Relaxed structures: MnFe2Ni9

The amount of Au in MnFe2Ni9 was varied, by putting it in place of one Ni atom (site 2 of 4) in cells of 24 and 12 atoms. In each cell the atoms and the lattice relaxed.

Au substituting for Ni (site 2 of 4) in MnFe2Ni9 (P4/mmm), 5.56% Au, spin-polarized, relaxed in PBEsol (VASP):
{"group": "I4/mmm", "cell": {"a": 5.021, "c": 20.961}, "sites": [["Au", "2a", 0, 0, 0], ["Fe", "8g", 0, 0.5, 0.1682], ["Mn", "4c", 0, 0.5, 0], ["Ni", "2b", 0, 0, 0.5], ["Ni", "4e", 0, 0, 0.1683], ["Ni", "4e", 0, 0, 0.3308], ["Ni", "8f", 0.25, 0.25, 0.25], ["Ni", "16m", 0.2454, 0.2454, 0.412]]}

Au substituting for Ni (site 2 of 4) in MnFe2Ni9 (P4/mmm), 11.1% Au, spin-polarized, relaxed in PBEsol (VASP):
{"group": "P4/mmm", "cell": {"a": 3.599, "c": 10.478}, "sites": [["Au", "1c", 0.5, 0.5, 0], ["Fe", "2g", 0, 0, 0.3393], ["Mn", "1a", 0, 0, 0], ["Ni", "2e", 0, 0.5, 0.5], ["Ni", "2h", 0.5, 0.5, 0.34], ["Ni", "4i", 0, 0.5, 0.1818]]}
